Relaxed structures: GeSi2N4

Biaxial strain was applied to GeSi2N4 in the (001) plane. Positive strain is tensile. Indices refer to the conventional cell of the ordered crystal (Pm). On the hexagonal axes of the simpler crystal in which Si and Ge aren't told apart, (001) is of the type {10-10}. The atoms and the rest of the lattice relaxed, so that the only stress is the imposed one.

GeSi2N4 (Pm), -0.8% biaxial strain in the (001) plane, relaxed in PBE (VASP):
{"group": "Pm", "cell": {"a": 7.74, "b": 2.962, "c": 7.835, "beta": 119.48}, "sites": [["Ge", "1a", 0.1799, 0, 0.4132], ["Ge", "1b", 0.7627, 0.5, 0.1695], ["N", "1a", 0.3332, 0, 0.2927], ["N", "1a", 0.3418, 0, 0.6804], ["N", "1a", 0.6997, 0, 0.0169], ["N", "1a", 0.9699, 0, 0.6705], ["N", "1b", 0.0286, 0.5, 0.339], ["N", "1b", 0.2981, 0.5, 0.9701], ["N", "1b", 0.6623, 0.5, 0.3385], ["N", "1b", 0.6681, 0.5, 0.6959], ["Si", "1a", 0.2308, 0, 0.8281], ["Si", "1a", 0.5953, 0, 0.765], ["Si", "1b", 0.4044, 0.5, 0.2277], ["Si", "1b", 0.8252, 0.5, 0.5926]]}

GeSi2N4 (Pm), +0.8% biaxial strain in the (001) plane, relaxed in PBE (VASP):
{"group": "Pm", "cell": {"a": 7.791, "b": 3.009, "c": 7.814, "beta": 119.47}, "sites": [["Ge", "1a", 0.7726, 0, 0.1782], ["Ge", "1b", 0.5914, 0.5, 0.7623], ["N", "1a", 0.0443, 0, 0.3378], ["N", "1a", 0.2948, 0, 0.9694], ["N", "1a", 0.6626, 0, 0.3398], ["N", "1a", 0.6763, 0, 0.6953], ["N", "1b", 0.3226, 0.5, 0.6642], ["N", "1b", 0.3308, 0.5, 0.2993], ["N", "1b", 0.6989, 0.5, 0.0295], ["N", "1b", 0.9683, 0.5, 0.6674], ["Si", "1a", 0.4041, 0, 0.231], ["Si", "1a", 0.8278, 0, 0.5919], ["Si", "1b", 0.1787, 0.5, 0.408], ["Si", "1b", 0.2268, 0.5, 0.8259]]}

GeSi2N4 (Pm), +1.6% biaxial strain in the (001) plane, relaxed in PBE (VASP):
{"group": "Pm", "cell": {"a": 7.771, "b": 3.033, "c": 7.796, "beta": 118.77}, "sites": [["Ge", "1a", 0.7755, 0, 0.1775], ["Ge", "1b", 0.5906, 0.5, 0.7623], ["N", "1a", 0.0461, 0, 0.3398], ["N", "1a", 0.2924, 0, 0.9693], ["N", "1a", 0.6631, 0, 0.3388], ["N", "1a", 0.6734, 0, 0.6935], ["N", "1b", 0.322, 0.5, 0.665], ["N", "1b", 0.3322, 0.5, 0.2998], ["N", "1b", 0.7034, 0.5, 0.0299], ["N", "1b", 0.9664, 0.5, 0.667], ["Si", "1a", 0.4047, 0, 0.231], ["Si", "1a", 0.8266, 0, 0.5903], ["Si", "1b", 0.1796, 0.5, 0.4097], ["Si", "1b", 0.2239, 0.5, 0.8262]]}

GeSi2N4 (Pm), +1.6% biaxial strain in the (001) plane, other dimensions held, relaxed in PBE (VASP):
{"group": "Pm", "cell": {"a": 7.844, "b": 3.033, "c": 7.863, "beta": 119.38}, "sites": [["Ge", "1a", 0.7743, 0, 0.1794], ["Ge", "1b", 0.5914, 0.5, 0.7636], ["N", "1a", 0.0458, 0, 0.3383], ["N", "1a", 0.2938, 0, 0.9683], ["N", "1a", 0.6626, 0, 0.3397], ["N", "1a", 0.6753, 0, 0.6956], ["N", "1b", 0.3225, 0.5, 0.6642], ["N", "1b", 0.3312, 0.5, 0.2984], ["N", "1b", 0.7009, 0.5, 0.031], ["N", "1b", 0.9668, 0.5, 0.6672], ["Si", "1a", 0.4041, 0, 0.2299], ["Si", "1a", 0.8262, 0, 0.5918], ["Si", "1b", 0.1799, 0.5, 0.4081], ["Si", "1b", 0.2252, 0.5, 0.8246]]}
